Relaxed structures: Pt2Pd

One point defect at a time was put into Pt2Pd: Pt-on-Pd antisite; Pd-on-Pt antisite. The perfect cell has 27 atoms. Its lattice was held, and the atoms relaxed.

A neutral Pt-on-Pd antisite in Pt2Pd (P-3m1), 27-atom cell, relaxed in PBE (VASP):
{"group": "R-3m", "cell": {"a": 8.373, "c": 20.635}, "sites": [["Pd", "6c", 0, 0, 0.3335], ["Pd", "18f", 0, 0.334, 0], ["Pt", "3a", 0, 0, 0], ["Pt", "18h", 0.1108, 0.5554, 0.1107], ["Pt", "18h", 0.1108, 0.2217, 0.7772], ["Pt", "18h", 0.1111, 0.2222, 0.1101]]}

A neutral Pd-on-Pt antisite in Pt2Pd (P-3m1), 27-atom cell, relaxed in PBE (VASP):
{"group": "R3m", "cell": {"a": 8.373, "c": 20.635}, "sites": [["Pd", "3a", 0, 0, 0.2215], ["Pd", "9b", 0.222, 0.111, 0.7781], ["Pd", "9b", 0.222, 0.4441, 0.1112], ["Pd", "9b", 0.2222, 0.4443, 0.7776], ["Pt", "3a", 0, 0, 0.5547], ["Pt", "3a", 0, 0, 0.8884], ["Pt", "9b", 0.1106, 0.5553, 0.6673], ["Pt", "9b", 0.1109, 0.2218, 0.6672], ["Pt", "9b", 0.111, 0.2221, 0.3341], ["Pt", "18c", 0.0006, 0.3339, 0.8882]]}
